Computed properties of Ba2CaAu (Pmmn)

The starting structure is a calculated one from the Alexandria database (agm005724537).

How was it computed?
r2SCAN: meta-GGA DFT (VASP), gave the structure
PBEsol: plane-wave DFT (VASP), relaxed for itself
PET-OMAD-S: machine-learned potential, relaxed for itself

Computing times, on virtual CPUs of a shared AMD EPYC server
Method | k-points | One run
r2SCAN (VASP) | 10×4×6 | not given
r2SCAN (GPAW) | 10×4×6 | 14 min on 8 CPUs
PBEsol (VASP) | 10×4×6 | not given
LAK (VASP) | 10×4×6 | not given
PET-OMAD-S | n/a | under 1 s on 1 CPU
One run is the wall time to compute the 8-atom cell from scratch, at fixed geometry with those k-points, plus any analysis of its bands, orbitals and charges, which differs between methods.

The density of states is a broadened average over interpolated bands, and can be 20% or more from the value at the Fermi level itself. The k-mesh alone can make changes of about 3% in the density of states, so its trend here is hardly resolved.

Where are the atoms?
Orthorhombic, Pmmn (No. 59, origin choice 1), with a = 4.255 Å, b = 11.320 Å, c = 7.447 Å
Ca 2a (0, 0, 0.269)
Ba 4e (0, 0.1812, 0.773)
Au 2b (0, 1/2, 0.007)

What is known of its stability?
At 0 K, PET-OMAD-S finds almost no stiffness against one strain.

What does the calculation predict?
Property | Method and value
Formation energy (eV/atom) | r2SCAN gives −0.384, PBEsol gives −0.343, PET-OMAD-S gives −0.325
Volume per atom (Å³) | r2SCAN gives 44.84, PBEsol gives 41.69, PET-OMAD-S gives 42.39
Density of states at E_F (states/eV per atom) | r2SCAN gives 1.16, PBEsol gives 1.10

It has no band gap in r2SCAN.